Computed properties of HfZr5Cu10 (I4/mmm)

This crystal was modelled from Zr3Cu5 (P4/mmm) by replacing 16.7% of the Zr by Hf in an ordered pattern.

r2SCAN: meta-GGA DFT (VASP), gave the structure
PBEsol: plane-wave DFT (VASP), relaxed for itself
MACE-MPA-0: machine-learned potential, relaxed for itself

Computing times, on virtual CPUs of a shared Intel Xeon server
Method | k-points | One run
r2SCAN (VASP) | 7×7×7 | 7.1 min on 16 CPUs
PBEsol (VASP) | 7×7×7 | 3 min on 12 CPUs
MACE-MPA-0 | n/a | under 1 s on 1 CPU
One run is the wall time to compute the 16-atom cell from scratch, at fixed geometry with those k-points, plus any analysis of its bands, orbitals and charges, which differs between methods.

The density of states is a broadened average over interpolated bands, and can be 20% or more from the value at the Fermi level itself.

The crystal is tetragonal (I4/mmm). Its primitive cell in extended XYZ format, in Å:
16
Lattice="-3.2485 3.2485 0 -3.2485 -3.2485 0 3.2485 0 11.8778" pbc="T T T"
Cu 0 0 5.943
Cu -3.249 0 5.934
Cu 0 0 2.702
Cu -3.249 0 2.726
Cu 0 0 9.152
Cu -3.249 0 9.175
Cu -1.624 -1.624 1.533
Cu -1.624 1.624 1.533
Cu -1.624 -1.624 10.345
Cu -1.624 1.624 10.345
Hf 0 0 0
Zr -3.249 0 0
Zr -1.624 -1.624 4.304
Zr -1.624 1.624 4.304
Zr -1.624 -1.624 7.573
Zr -1.624 1.624 7.573

At 0 K, MACE-MPA-0 finds it unstable, with imaginary vibration at the zone centre (down to 27i cm⁻¹).

Property | r2SCAN | PBEsol | MACE-MPA-0
Formation energy (eV/atom) | −0.119 | −0.129 | −0.118
Volume per atom (Å³) | 15.67 | 15.34 | 16.03
Density of states within 0.4 eV of E_F (states/eV per atom) | 0.60 | 0.63 | n/a

It has no band gap in r2SCAN.